Crystal record: NaCrVO5 (Pmn21)

The starting structure is that of NaV2O5 (Pmn21), with the V on one of its sites replaced by Cr.

Method
VASP relaxed the atoms and the lattice in PBE+U, with PBE PAW potentials (O, Na_pv, V_pv, Cr_pv), a 520 eV cutoff, Gaussian smearing of 0.05 eV, U = 3.25 eV on V d, U = 3.7 eV on Cr d and 6×5×2 k-points along the computed cell's own vectors. r2SCAN was run once at that geometry, with no U, from the same starting spins. Its potential for Cr has the 3p shell in the core. The spins are collinear and spin–orbit coupling is left out, so no moment has an orbital part. An atom's moment is the part within a sphere round it, so the atoms' moments needn't add up to the cell's. In a test, such moments on V to Ni lay typically 0.2 to 0.4 μB from measured ordered moments. In a test, a search of spin orders like the one below ended with antiparallel spins for three in four known antiferromagnets, and with parallel ones for seven in eight ferromagnets.

Computing times, on virtual CPUs of a shared server
Method | k-points | Work | Runs | Total CPU time
PBE+U (VASP) | 6×5×2 | 1 cell of 16 atoms, relaxed | 9 | 2.9 h
r2SCAN (VASP) | 6×5×2 | 1 cell of 16 atoms, fixed geometry | 1 | 61 min
A total includes any relaxation, mostly from another method's geometry, and further runs for band edges, spin states, other properties or references, whose cells and meshes can differ.

A machine-learned potential finds that the relaxed structure, once disturbed, distorts and gains about 21 meV per atom or more. The PBE+U formation energy is against the pure elements, each relaxed by the same method but with no U on V or Cr. It includes the fitted corrections of Wang et al. (2021) that the Materials Project uses: −0.687 eV for each O, −1.700 eV for each V and −1.999 eV for each Cr. In a test on known compounds, such values lay typically 0.05 eV per atom from measured enthalpies, and over 0.18 in one case of ten. It doesn't show whether the crystal is stable against other compounds.

Structure
The crystal is orthorhombic (Pmn21). Its 16-atom cell in fractional coordinates:
a, b, c = 3.669, 5.173, 11.219 Å; α, β, γ = 90°, 90°, 90°
O 0 0.5479 0.9936
O 0.5 0.4521 0.4936
O 0.5 0.5129 0.8237
O 0.5 0.508 0.181
O 0 0.492 0.681
O 0 0.4871 0.3237
O 0 0.1011 0.8607
O 0 0.0714 0.127
O 0.5 0.9286 0.627
O 0.5 0.8989 0.3607
Na 0.5 0.8533 0.0148
Na 0 0.1467 0.5148
V 0 0.3883 0.1513
V 0.5 0.6117 0.6513
Cr 0.5 0.5924 0.3476
Cr 0 0.4076 0.8476

Spin moments in μB, in the same order of atoms:
PBE+U: −0.02 0.02 0.04 −0.04 0.04 −0.04 0.15 −0.09 0.09 −0.15 0.00 0.00 1.00 −1.00 1.19 −1.19
r2SCAN: −0.04 0.04 0.03 −0.04 0.04 −0.03 0.13 −0.09 0.09 −0.13 0.00 0.00 0.82 −0.82 1.22 −1.21

Results
Property | Method and value
Net spin moment of the 16-atom cell | PBE+U gives 0.00 μB, r2SCAN gives 0.01 μB
Formation energy | PBE+U gives −2.133 eV/atom
Volume | PBE+U gives 13.31 Å³ per atom

In PBE+U the state given has antiparallel spins that cancel, and a gap at the computed k-points. Its spins started with sizes of 3 μB on V and 4 μB on Cr. The crystal was first relaxed from a start with parallel spins, and two other patterns of signs were then tried at that geometry. The lower lay 21 meV per atom of Cr or V below the first state, so it was relaxed in its turn and is the one given. The first had parallel spins, with a net moment of 4.00 μB for this cell. An order that wasn't tried may lie lower. The relaxation kept the symmetry of the atoms and their starting spins. Any distortions of under 0.02 Å were then averaged out.